Relaxed structures: TiNb2Ge2

One point defect at a time was put into TiNb2Ge2: Ti vacancy; Nb vacancy. The perfect cell has 30 atoms. Its lattice was held, and the atoms relaxed.

A neutral Ti vacancy in TiNb2Ge2 (P4/mbm), 30-atom cell, relaxed in r2SCAN (VASP):
{"group": "P4/m", "cell": {"a": 6.782, "c": 10.699}, "sites": [["Ge", "4j", 0.1212, 0.3512, 0], ["Ge", "8l", 0.1316, 0.3657, 0.3323], ["Nb", "4k", 0.1696, 0.6682, 0.5], ["Nb", "8l", 0.1729, 0.662, 0.1666], ["Ti", "1c", 0.5, 0.5, 0], ["Ti", "2g", 0, 0, 0.335], ["Ti", "2h", 0.5, 0.5, 0.3301]]}

A neutral Ti vacancy in TiNb2Ge2 (P4/mbm), 30-atom cell, relaxed in PBEsol (GPAW):
{"group": "P4/m", "cell": {"a": 6.748, "c": 10.597}, "sites": [["Ge", "4j", 0.1208, 0.3489, 0], ["Ge", "8l", 0.132, 0.3648, 0.3323], ["Nb", "4k", 0.1691, 0.6678, 0.5], ["Nb", "8l", 0.1733, 0.6609, 0.1667], ["Ti", "1c", 0.5, 0.5, 0], ["Ti", "2g", 0, 0, 0.3342], ["Ti", "2h", 0.5, 0.5, 0.3312]]}

A neutral Nb vacancy in TiNb2Ge2 (P4/mbm), 30-atom cell, relaxed in r2SCAN (VASP):
{"group": "Amm2", "cell": {"a": 10.699, "b": 9.591, "c": 9.591}, "sites": [["Ge", "2b", 0.5, 0, 0.1332], ["Ge", "2b", 0.5, 0, 0.869], ["Ge", "4c", 0.1504, 0, 0.8535], ["Ge", "4c", 0.1694, 0, 0.128], ["Ge", "4e", 0.5, 0.1325, 0.501], ["Ge", "8f", 0.161, 0.1296, 0.5055], ["Nb", "2a", 0, 0, 0.3239], ["Nb", "4c", 0.3311, 0, 0.6717], ["Nb", "4c", 0.3331, 0, 0.3331], ["Nb", "4d", 0, 0.1682, 0.0013], ["Nb", "8f", 0.3323, 0.1698, 0.9979], ["Ti", "4e", 0.5, 0.2497, 0.2503], ["Ti", "8f", 0.1663, 0.248, 0.2533]]}

A neutral Nb vacancy in TiNb2Ge2 (P4/mbm), 30-atom cell, relaxed in PBEsol (GPAW):
{"group": "Amm2", "cell": {"a": 10.597, "b": 9.543, "c": 9.543}, "sites": [["Ge", "2b", 0.5, 0, 0.134], ["Ge", "2b", 0.5, 0, 0.8684], ["Ge", "4c", 0.1483, 0, 0.8506], ["Ge", "4c", 0.1696, 0, 0.128], ["Ge", "4e", 0.5, 0.1333, 0.5012], ["Ge", "8f", 0.1601, 0.1302, 0.5065], ["Nb", "2a", 0, 0, 0.3244], ["Nb", "4c", 0.3313, 0, 0.6714], ["Nb", "4c", 0.3324, 0, 0.3337], ["Nb", "4d", 0, 0.1672, 0.0018], ["Nb", "8f", 0.3318, 0.1695, 0.9972], ["Ti", "4e", 0.5, 0.2496, 0.2504], ["Ti", "8f", 0.1667, 0.2471, 0.2537]]}
